Relaxed structures: Te2GeO6

Films of Te2GeO6 with (010) faces were cut to different thicknesses. Each has the bulk's composition, and bare surfaces. The in-plane lattice was held at the bulk's, and all atoms relaxed.

The (010) surface of Te2GeO6 (P21/c), 6.9 Å film, relaxed in PBEsol:
18
Lattice="5.2459 -0.0001 0 -0.1949 7.3675 0 0 0 19.5" pbc="T T F"
O 0.762 2.387 7.298
O 3.494 3.741 7.392
O 0.708 5.152 7.531
Te 2.428 2.024 8.205
Ge 5.133 3.695 8.271
Te 2.427 5.358 8.424
O 1.769 3.631 9.277
O 4.376 2.326 9.36
O 4.256 4.84 9.622
O 1.731 1.157 9.878
O 1.656 6.009 10.14
O 4.295 7.314 10.223
Te 5.147 1.674 11.076
Ge 2.607 0.011 11.229
Te 4.953 5.707 11.295
O 3.429 1.468 11.969
O 0.968 0.057 12.108
O 3.287 6.071 12.202

The (010) surface of Te2GeO6 (P21/c), 10.3 Å film, relaxed in PBEsol:
27
Lattice="5.2459 -0.0001 0 -0.1949 7.3675 0 0 0 22.943" pbc="T T F"
O 0.998 2.832 6.898
O 3.655 3.757 7.188
Te 2.555 2.278 7.813
O 0.918 5.36 7.924
Ge 0.012 3.824 8.196
O 4.756 2.055 8.884
Te 2.655 5.409 8.939
O 1.9 3.44 9.268
O 4.309 4.497 9.647
O 1.678 0.812 9.998
O 4.263 0.013 10.53
Te 0.074 1.639 10.678
O 2.042 5.673 10.761
Ge 2.623 0 11.472
O 3.009 1.694 12.182
Te 4.977 5.728 12.265
O 0.788 7.354 12.413
O 3.373 6.555 12.945
O 0.742 2.871 13.296
O 3.151 3.928 13.675
Te 2.396 1.959 14.004
O 0.295 5.313 14.059
Ge 5.039 3.544 14.747
O 4.133 2.007 15.019
Te 2.496 5.09 15.13
O 1.396 3.611 15.755
O 4.053 4.535 16.045

The (010) surface of Te2GeO6 (P21/c), 13.8 Å film, relaxed in PBEsol:
36
Lattice="5.2459 -0.0001 0 -0.1949 7.3675 0 0 0 26.386" pbc="T T F"
O 0.931 2.879 6.826
O 3.592 3.765 7.146
Te 2.478 2.291 7.729
O 0.847 5.362 7.954
Ge -0.058 3.821 8.169
O 4.706 2.014 8.791
Te 2.589 5.384 8.975
O 1.822 3.391 9.228
O 4.232 4.426 9.645
O 1.556 0.72 9.977
O 4.133 0.009 10.493
Te -0.031 1.598 10.589
O 1.977 5.612 10.796
Ge 2.316 7.327 11.468
O 2.825 1.712 12.111
Te 4.864 5.727 12.453
O 0.698 7.34 12.468
O 3.262 6.614 12.959
O 0.736 2.93 13.427
Te 2.339 2.043 13.933
O 3.418 3.656 13.918
O 0.104 5.396 14.275
Ge 5.036 3.643 14.918
O 4.698 1.928 15.59
Te 2.494 5.281 15.797
O 1.413 3.693 15.893
O 4.081 4.403 16.409
O 1.706 0.742 16.741
O 4.348 7.075 17.158
Te 0.064 1.7 17.411
O 1.986 5.698 17.595
Ge 2.662 0.137 18.217
O 3.568 1.678 18.432
Te 5.004 5.975 18.657
O 1.067 0.081 19.24
O 3.456 6.562 19.56
